Relaxed structures: HfTa3C4

Biaxial strain was applied to HfTa3C4 in the (100) plane. Positive strain is tensile. Indices refer to the conventional cell of the ordered crystal (C2/m). On the cubic axes of the simpler crystal in which Hf and Ta aren't told apart, (100) is of the type {111}. The atoms and the rest of the lattice relaxed, so that the only stress is the imposed one.

HfTa3C4 (C2/m), -2% biaxial strain in the (100) plane, relaxed in r2SCAN (VASP):
{"group": "C2/m", "cell": {"a": 10.694, "b": 3.121, "c": 5.402, "beta": 99.73}, "sites": [["C", "4i", 0.126, 0.5, 0.3796], ["C", "4i", 0.1277, 0, 0.8716], ["Hf", "2b", 0, 0.5, 0], ["Ta", "2c", 0, 0, 0.5], ["Ta", "4i", 0.2487, 0, 0.2502]]}

HfTa3C4 (C2/m), -2% biaxial strain in the (100) plane, relaxed in PBEsol (VASP):
{"group": "C2/m", "cell": {"a": 10.644, "b": 3.103, "c": 5.372, "beta": 99.72}, "sites": [["C", "4i", 0.1259, 0.5, 0.3796], ["C", "4i", 0.1278, 0, 0.8716], ["Hf", "2b", 0, 0.5, 0], ["Ta", "2c", 0, 0, 0.5], ["Ta", "4i", 0.2486, 0, 0.2501]]}

HfTa3C4 (C2/m), -1% biaxial strain in the (100) plane, relaxed in r2SCAN (VASP):
{"group": "C2/m", "cell": {"a": 10.629, "b": 3.153, "c": 5.457, "beta": 99.89}, "sites": [["C", "4i", 0.126, 0.5, 0.3797], ["C", "4i", 0.1277, 0, 0.8715], ["Hf", "2b", 0, 0.5, 0], ["Ta", "2c", 0, 0, 0.5], ["Ta", "4i", 0.2488, 0, 0.2504]]}

HfTa3C4 (C2/m), -1% biaxial strain in the (100) plane, relaxed in PBEsol (VASP):
{"group": "C2/m", "cell": {"a": 10.575, "b": 3.135, "c": 5.427, "beta": 99.88}, "sites": [["C", "4i", 0.126, 0.5, 0.3797], ["C", "4i", 0.1278, 0, 0.8715], ["Hf", "2b", 0, 0.5, 0], ["Ta", "2c", 0, 0, 0.5], ["Ta", "4i", 0.2487, 0, 0.2503]]}

HfTa3C4 (C2/m), +1% biaxial strain in the (100) plane, relaxed in r2SCAN (VASP):
{"group": "C2/m", "cell": {"a": 10.506, "b": 3.216, "c": 5.568, "beta": 100.19}, "sites": [["C", "4i", 0.1261, 0.5, 0.38], ["C", "4i", 0.1277, 0, 0.8712], ["Hf", "2b", 0, 0.5, 0], ["Ta", "2c", 0, 0, 0.5], ["Ta", "4i", 0.2491, 0, 0.2511]]}

HfTa3C4 (C2/m), +1% biaxial strain in the (100) plane, relaxed in PBEsol (VASP):
{"group": "C2/m", "cell": {"a": 10.442, "b": 3.198, "c": 5.537, "beta": 100.2}, "sites": [["C", "4i", 0.1261, 0.5, 0.38], ["C", "4i", 0.1279, 0, 0.8712], ["Hf", "2b", 0, 0.5, 0], ["Ta", "2c", 0, 0, 0.5], ["Ta", "4i", 0.2489, 0, 0.2508]]}

HfTa3C4 (C2/m), +2% biaxial strain in the (100) plane, relaxed in r2SCAN (VASP):
{"group": "C2/m", "cell": {"a": 10.445, "b": 3.248, "c": 5.623, "beta": 100.35}, "sites": [["C", "4i", 0.1262, 0.5, 0.3801], ["C", "4i", 0.1278, 0, 0.871], ["Hf", "2b", 0, 0.5, 0], ["Ta", "2c", 0, 0, 0.5], ["Ta", "4i", 0.2493, 0, 0.2515]]}

HfTa3C4 (C2/m), +2% biaxial strain in the (100) plane, relaxed in PBEsol (VASP):
{"group": "C2/m", "cell": {"a": 10.377, "b": 3.23, "c": 5.592, "beta": 100.36}, "sites": [["C", "4i", 0.1261, 0.5, 0.3801], ["C", "4i", 0.1279, 0, 0.8711], ["Hf", "2b", 0, 0.5, 0], ["Ta", "2c", 0, 0, 0.5], ["Ta", "4i", 0.2491, 0, 0.2512]]}

HfTa3C4 (C2/m), +2% biaxial strain in the (100) plane, other dimensions held, relaxed in r2SCAN (VASP):
{"group": "C2/m", "cell": {"a": 10.573, "b": 3.248, "c": 5.623, "beta": 100.24}, "sites": [["C", "4i", 0.1262, 0.5, 0.3802], ["C", "4i", 0.1278, 0, 0.8709], ["Hf", "2b", 0, 0.5, 0], ["Ta", "2c", 0, 0, 0.5], ["Ta", "4i", 0.2493, 0, 0.2515]]}

HfTa3C4 (C2/m), +2% biaxial strain in the (100) plane, other dimensions held, relaxed in PBEsol (VASP):
{"group": "C2/m", "cell": {"a": 10.514, "b": 3.23, "c": 5.592, "beta": 100.24}, "sites": [["C", "4i", 0.1262, 0.5, 0.3802], ["C", "4i", 0.128, 0, 0.871], ["Hf", "2b", 0, 0.5, 0], ["Ta", "2c", 0, 0, 0.5], ["Ta", "4i", 0.2491, 0, 0.2511]]}
